Relaxed structures from a DFT study of interstitial Ar in GeSi (F-43m)

They can include metastable forms and reference structures, such as a clean host or a free molecule. Learned potentials proposed many of the starting structures, and made any amorphous part.

A periodic cell (ArGe27Si27), relaxed in r2SCAN:
55
Lattice="-8.3202 0 8.3202 0 8.3202 8.3202 -8.3202 8.3202 0" pbc="T T T"
Ge -0.049 0.043 0.052
Ge -2.724 2.718 0.055
Ge -5.54 5.543 0.083
Ge -2.726 0.044 2.731
Ge -0.052 2.719 2.727
Ge -5.549 2.772 2.778
Ge -8.321 5.544 2.777
Ge -2.777 5.547 2.779
Ge -5.549 8.312 2.778
Si -4.16 4.161 4.162
Si -6.934 6.933 4.163
Si -9.707 9.709 4.173
Ge -5.548 0.073 5.55
Ge -8.319 2.77 5.55
Ge -2.776 2.772 5.55
Ge -5.548 5.54 5.549
Ge -0.081 5.544 5.545
Ge -8.319 8.311 5.549
Ge -2.776 8.312 5.549
Ge -11.015 5.542 5.555
Ge -5.549 11.002 5.55
Si -6.935 4.161 6.936
Si -9.69 6.946 6.944
Si -4.162 6.934 6.935
Si -12.475 9.727 6.942
Si -6.943 9.683 6.943
Si -9.732 12.481 6.943
Ge -5.548 2.771 8.321
Ge -8.319 5.546 8.319
Ge -2.777 5.546 8.324
Ge -11.094 8.321 8.323
Ge -5.548 8.312 8.32
Ge -8.319 11.097 8.319
Si -9.708 4.176 9.71
Si -12.473 6.947 9.728
Si -6.944 6.947 9.691
Si -15.246 9.71 9.711
Si -9.71 9.72 9.71
Si -4.171 9.708 9.71
Si -12.478 12.48 9.688
Si -6.94 12.48 9.731
Si -9.709 15.25 9.711
Ge -5.556 5.543 11.016
Ge -8.323 8.322 11.094
Ge -11.101 11.097 11.101
Si -15.341 12.39 12.398
Si -12.398 15.337 12.4
Si -9.724 6.947 12.475
Si -12.476 9.683 12.476
Si -6.941 9.726 12.477
Si -9.685 12.479 12.477
Ar -13.868 13.862 13.869
Si -9.709 9.708 15.248
Si -12.395 12.389 15.344
Si -15.337 15.337 15.343

A periodic cell (ArGe27Si27), relaxed in r2SCAN:
55
Lattice="-8.3202 0 8.3202 0 8.3202 8.3202 -8.3202 8.3202 0" pbc="T T T"
Ge -0.015 0.031 0.021
Ge -5.554 2.764 2.789
Ge -2.779 5.495 2.776
Ge -8.316 5.566 2.808
Ge -8.339 11.063 2.794
Ge -5.551 8.399 2.859
Si -4.159 4.141 4.165
Si -6.898 6.937 4.171
Si -9.728 9.688 4.173
Ge -8.389 8.22 5.513
Ge -5.546 5.519 5.559
Ge -13.865 8.299 5.565
Ge -2.83 8.367 5.579
Ge -11.093 11.085 5.558
Ge -6.196 11.486 6.193
Si -6.92 4.119 6.944
Si -9.733 6.834 6.912
Si -4.152 6.922 6.921
Si -6.919 9.45 6.935
Si -12.453 9.684 6.935
Si -9.731 12.55 6.885
Ge -8.158 11.254 8.173
Ge -8.314 5.493 8.329
Ge -11.025 8.302 8.279
Ge -13.84 11.057 8.33
Ge -2.805 11.071 8.338
Ge -11.101 13.867 8.334
Ge -5.496 8.217 8.407
Ge -13.829 5.735 8.485
Si -9.442 9.69 9.471
Si -9.722 4.13 9.72
Si -15.236 9.708 9.74
Si -4.162 9.691 9.744
Si -12.436 12.428 9.71
Si -9.703 15.254 9.716
Si -6.889 6.822 9.753
Si -12.39 7.066 9.823
Si -6.882 12.558 9.752
Ge -10.786 11.071 10.831
Ge -8.247 8.294 11.046
Ge -11.107 16.595 11.119
Ge -13.852 13.751 11.174
Si -11.541 8.834 11.58
Si -9.807 7.051 12.385
Si -6.921 9.684 12.478
Si -9.682 12.45 12.471
Si -15.442 12.551 12.55
Si -12.493 15.212 12.513
Ar -12.67 11.108 12.825
Ge -8.456 5.718 13.818
Ge -8.315 11.058 13.868
Ge -11.156 13.766 13.886
Si -9.739 9.709 15.252
Si -15.278 15.278 15.281
Si -12.57 12.581 15.47

A periodic cell (ArGe64Si64), relaxed in r2SCAN:
129
Lattice="-11.0936 0 11.0936 0 11.0936 11.0936 -11.0936 11.0936 0" pbc="T T T"
Ge -0.066 0.066 0.065
Ge -5.481 5.482 0.066
Ge -8.321 8.321 0.096
Ge -2.774 0.001 2.774
Ge -5.55 2.774 2.774
Ge -8.318 5.539 2.783
Ge -11.101 8.322 2.781
Ge -5.54 8.319 2.784
Ge -8.322 11.099 2.783
Si -4.155 4.157 4.155
Si -6.932 6.93 4.164
Si -9.71 9.708 4.163
Si -12.483 12.485 4.156
Ge -5.482 0.066 5.482
Ge -8.318 2.784 5.539
Ge -2.774 2.775 5.549
Ge -11.093 5.548 5.548
Ge -5.542 5.542 5.542
Ge -0.066 5.483 5.481
Ge -13.858 8.322 5.54
Ge -8.32 8.321 5.546
Ge -2.785 8.319 5.541
Ge -11.098 11.098 5.542
Ge -5.548 11.093 5.548
Ge -8.321 13.858 5.541
Si -6.932 4.165 6.931
Si -9.706 6.936 6.934
Si -4.164 6.93 6.932
Si -12.476 9.708 6.931
Si -6.936 9.707 6.935
Si -15.238 12.495 6.936
Si -9.71 12.478 6.93
Si -12.494 15.238 6.936
Ge -8.32 0.097 8.32
Ge -11.101 2.784 8.322
Ge -5.54 2.784 8.318
Ge -13.858 5.54 8.322
Ge -8.321 5.548 8.32
Ge -2.783 5.539 8.318
Ge -16.545 8.321 8.32
Ge -11.095 8.321 8.321
Ge -5.546 8.321 8.319
Ge -0.096 8.321 8.321
Ge -13.858 11.099 8.318
Ge -8.321 11.098 8.32
Ge -2.784 11.1 8.322
Ge -11.1 13.858 8.32
Ge -5.541 13.857 8.321
Ge -8.32 16.546 8.32
Si -9.709 4.164 9.708
Si -12.476 6.93 9.709
Si -6.935 6.936 9.706
Si -15.221 9.717 9.718
Si -9.705 9.707 9.705
Si -4.164 9.708 9.709
Si -18.017 12.516 9.717
Si -12.48 12.479 9.706
Si -6.93 12.477 9.71
Si -9.718 15.222 9.718
Si -15.254 15.254 9.707
Si -12.515 18.016 9.717
Ge -13.867 2.775 11.091
Ge -8.323 2.784 11.101
Ge -11.099 5.542 11.098
Ge -5.549 5.548 11.092
Ge -13.856 8.319 11.1
Ge -8.321 8.321 11.095
Ge -2.782 8.323 11.101
Ge -16.645 11.093 11.09
Ge -11.093 11.093 11.092
Ge -5.542 11.098 11.098
Ge -13.866 13.868 11.093
Ge -8.32 13.857 11.1
Ge -11.092 16.645 11.091
Si -12.485 4.157 12.484
Si -15.239 6.938 12.495
Si -9.709 6.93 12.476
Si -18.016 9.716 12.513
Si -12.48 9.708 12.48
Si -6.93 9.708 12.476
Si -20.798 12.495 12.496
Si -15.256 12.48 12.477
Si -9.707 12.479 12.48
Si -4.157 12.485 12.484
Si -6.937 15.237 12.494
Si -18.027 15.254 12.48
Si -12.48 15.257 12.479
Si -15.255 18.028 12.479
Si -9.716 18.016 12.514
Si -12.496 20.8 12.496
Ge -11.091 2.775 13.867
Ge -8.322 5.54 13.857
Ge -13.867 5.552 13.867
Ge -11.1 8.319 13.856
Ge -5.54 8.322 13.859
Ge -13.867 11.096 13.867
Ge -8.319 11.099 13.857
Ge -16.642 13.867 13.868
Ge -11.094 13.868 13.866
Ge -13.867 16.645 13.867
Si -12.495 6.938 15.238
Si -9.718 9.717 15.22
Si -6.937 12.495 15.237
Si -20.797 15.238 15.239
Si -18.017 18.016 15.22
Si -15.238 20.798 15.238
Si -15.253 9.708 15.253
Si -18.028 12.479 15.254
Si -12.478 12.48 15.256
Si -15.255 15.257 15.253
Si -9.708 15.254 15.254
Si -12.479 18.029 15.255
Ge -8.32 8.32 16.544
Ge -11.09 11.092 16.645
Ge -13.869 13.868 16.641
Ge -16.642 16.644 16.642
Si -20.897 17.931 17.93
Si -17.93 20.897 17.93
Si -12.514 9.717 18.016
Si -15.254 12.479 18.027
Si -9.716 12.516 18.017
Si -18.016 15.222 18.016
Si -12.48 15.254 18.026
Si -15.22 18.016 18.017
Ar -19.414 19.415 19.414
Si -12.496 12.495 20.797
Si -15.239 15.238 20.797
Si -17.93 17.931 20.897
Si -20.897 20.898 20.897

A periodic cell (ArGe27Si27), relaxed in r2SCAN:
55
Lattice="-8.3202 0 8.3202 0 8.3202 8.3202 -8.3202 8.3202 0" pbc="T T T"
Ge -2.767 2.759 0.023
Ge -5.554 5.545 0.024
Ge -2.764 0.022 2.768
Ge -5.546 2.772 2.776
Ge -0.019 2.757 2.77
Ge -8.297 5.544 2.767
Ge -2.773 5.544 2.774
Ge -5.553 8.296 2.771
Si -4.16 4.165 4.162
Si -6.932 6.931 4.163
Si -9.71 9.712 4.165
Ge -2.774 2.772 5.548
Ge -5.547 5.544 5.549
Ge -8.321 8.314 5.54
Ge -5.554 0.022 5.557
Ge -8.301 2.759 5.556
Ge -0.023 5.547 5.558
Ge -2.768 8.298 5.556
Ge -5.644 10.991 5.647
Ge -10.991 5.649 5.652
Si -6.929 4.159 6.933
Si -4.161 6.931 6.934
Si -12.478 9.711 6.933
Si -9.707 12.478 6.934
Si -9.651 6.991 6.992
Si -6.985 9.654 6.986
Ge -5.553 2.758 8.303
Ge -8.319 5.529 8.323
Ge -2.765 5.545 8.299
Ge -11.103 8.314 8.323
Ge -5.538 8.315 8.323
Ge -8.32 11.089 8.321
Ge -8.32 16.632 8.322
Si -12.485 12.483 9.631
Si -9.708 4.159 9.713
Si -12.48 6.931 9.712
Si -6.991 6.992 9.653
Si -15.253 9.705 9.709
Si -9.655 9.654 9.658
Si -4.162 9.711 9.713
Si -6.932 12.476 9.708
Si -9.708 15.251 9.711
Ge -5.651 5.649 10.991
Ge -10.997 10.991 10.996
Ge -8.321 8.315 11.107
Si -9.71 6.932 12.483
Si -12.48 9.635 12.483
Si -6.93 9.712 12.481
Si -15.332 12.482 12.479
Ar -12.481 12.483 12.482
Si -9.63 12.481 12.487
Si -12.48 15.34 12.482
Si -9.706 9.706 15.257
Si -12.474 12.481 15.334
Si -15.251 15.252 15.255

A periodic cell (ArGe27Si27), relaxed in HSE06:
55
Lattice="-8.3202 0 8.3202 0 8.3202 8.3202 -8.3202 8.3202 0" pbc="T T T"
Ge -0.049 0.043 0.052
Ge -2.724 2.718 0.055
Ge -5.54 5.543 0.083
Ge -2.726 0.044 2.731
Ge -0.052 2.719 2.727
Ge -5.549 2.772 2.778
Ge -8.321 5.544 2.777
Ge -2.777 5.547 2.779
Ge -5.549 8.312 2.778
Si -4.16 4.161 4.162
Si -6.934 6.933 4.163
Si -9.707 9.709 4.173
Ge -5.548 0.073 5.55
Ge -8.319 2.77 5.55
Ge -2.776 2.772 5.55
Ge -5.548 5.54 5.549
Ge -0.081 5.544 5.545
Ge -8.319 8.311 5.549
Ge -2.776 8.312 5.549
Ge -11.015 5.542 5.555
Ge -5.549 11.002 5.55
Si -6.935 4.161 6.936
Si -9.69 6.946 6.944
Si -4.162 6.934 6.935
Si -12.475 9.727 6.942
Si -6.943 9.683 6.943
Si -9.732 12.481 6.943
Ge -5.548 2.771 8.321
Ge -8.319 5.546 8.319
Ge -2.777 5.546 8.324
Ge -11.094 8.321 8.323
Ge -5.548 8.312 8.32
Ge -8.319 11.097 8.319
Si -9.708 4.176 9.71
Si -12.473 6.947 9.728
Si -6.944 6.947 9.691
Si -15.246 9.71 9.711
Si -9.71 9.72 9.71
Si -4.171 9.708 9.71
Si -12.478 12.48 9.688
Si -6.94 12.48 9.731
Si -9.709 15.25 9.711
Ge -5.556 5.543 11.016
Ge -8.323 8.322 11.094
Ge -11.101 11.097 11.101
Si -15.341 12.39 12.398
Si -12.398 15.337 12.4
Si -9.724 6.947 12.475
Si -12.476 9.683 12.476
Si -6.941 9.726 12.477
Si -9.685 12.479 12.477
Ar -13.868 13.862 13.869
Si -9.709 9.708 15.248
Si -12.395 12.389 15.344
Si -15.337 15.337 15.343

A periodic cell (ArGe27Si27), relaxed in DD-RSH-CAM:
55
Lattice="-8.3202 0 8.3202 0 8.3202 8.3202 -8.3202 8.3202 0" pbc="T T T"
Ge -0.049 0.043 0.052
Ge -2.724 2.718 0.055
Ge -5.54 5.543 0.083
Ge -2.726 0.044 2.731
Ge -0.052 2.719 2.727
Ge -5.549 2.772 2.778
Ge -8.321 5.544 2.777
Ge -2.777 5.547 2.779
Ge -5.549 8.312 2.778
Si -4.16 4.161 4.162
Si -6.934 6.933 4.163
Si -9.707 9.709 4.173
Ge -5.548 0.073 5.55
Ge -8.319 2.77 5.55
Ge -2.776 2.772 5.55
Ge -5.548 5.54 5.549
Ge -0.081 5.544 5.545
Ge -8.319 8.311 5.549
Ge -2.776 8.312 5.549
Ge -11.015 5.542 5.555
Ge -5.549 11.002 5.55
Si -6.935 4.161 6.936
Si -9.69 6.946 6.944
Si -4.162 6.934 6.935
Si -12.475 9.727 6.942
Si -6.943 9.683 6.943
Si -9.732 12.481 6.943
Ge -5.548 2.771 8.321
Ge -8.319 5.546 8.319
Ge -2.777 5.546 8.324
Ge -11.094 8.321 8.323
Ge -5.548 8.312 8.32
Ge -8.319 11.097 8.319
Si -9.708 4.176 9.71
Si -12.473 6.947 9.728
Si -6.944 6.947 9.691
Si -15.246 9.71 9.711
Si -9.71 9.72 9.71
Si -4.171 9.708 9.71
Si -12.478 12.48 9.688
Si -6.94 12.48 9.731
Si -9.709 15.25 9.711
Ge -5.556 5.543 11.016
Ge -8.323 8.322 11.094
Ge -11.101 11.097 11.101
Si -15.341 12.39 12.398
Si -12.398 15.337 12.4
Si -9.724 6.947 12.475
Si -12.476 9.683 12.476
Si -6.941 9.726 12.477
Si -9.685 12.479 12.477
Ar -13.868 13.862 13.869
Si -9.709 9.708 15.248
Si -12.395 12.389 15.344
Si -15.337 15.337 15.343
